Trigonal Al5CuSe6S2 from first principles

This crystal was derived from Sc5CuS8 (F-43m) by replacing 75% of the S by Se in an ordered pattern, then replacing Sc by Al.

Method
We optimised the atoms and lattice with plane-wave r2SCAN in VASP, keeping the symmetry. We then ran the hybrid HSE06 (VASP) on the result. For comparison we relaxed it with PBEsol (VASP).

Computing times, on virtual CPUs of a shared Intel Xeon server
Method | k-points | One run
r2SCAN (VASP) | 5×5×5 | 4.2 min on 8 CPUs
PBEsol (VASP) | 5×5×5 | 2.8 min on 2 CPUs
HSE06 (VASP) | 3×3×3 | 7.8 min on 16 CPUs
One run is the wall time to compute the 14-atom cell from scratch, at fixed geometry with those k-points, plus any analysis of its bands, orbitals and charges, which differs between methods.

The formation energy's elemental references include the S8 molecule.

Structure
data_Al5CuSe6S2
_symmetry_space_group_name_H-M 'R3m'
_symmetry_Int_Tables_number 160
_cell_length_a 7.348
_cell_length_b 7.348
_cell_length_c 17.973
_cell_angle_alpha 90
_cell_angle_beta 90
_cell_angle_gamma 120
loop_
_atom_site_label
_atom_site_fract_x
_atom_site_fract_y
_atom_site_fract_z
Se1 0.1765 0.353 0.2075
S1 0 0 0.3879
Se2 0.3441 0.1721 0.043
S2 0 0 0.8623
Al1 0 0 0.2592
Al2 0.5093 0.0187 0.1231
Al3 0 0 0.6325
Cu1 0 0 0.9873

Cu has 1 S at 2.25 and 3 Se at 2.41 Å.

Properties
Property | Method and value
Band gap (eV) | r2SCAN gives 1.27, HSE06 gives 1.81, PBEsol gives 0.83
Formation energy (eV/atom) | r2SCAN gives −0.967, PBEsol gives −0.837
Volume per atom (Å³) | r2SCAN gives 20.01, PBEsol gives 19.82
Harmonic-mean electron mass (m_e) | r2SCAN gives 0.234, PBEsol gives 0.181
Harmonic-mean hole mass (m_e) | r2SCAN gives 0.88, PBEsol gives 0.73

In r2SCAN the gap is indirect; the valence edge is mainly Cu d and Se p.

Stability
At 0 K, the machine-learned potential PET-MAD-S 1.6 finds no imaginary vibration at the zone centre.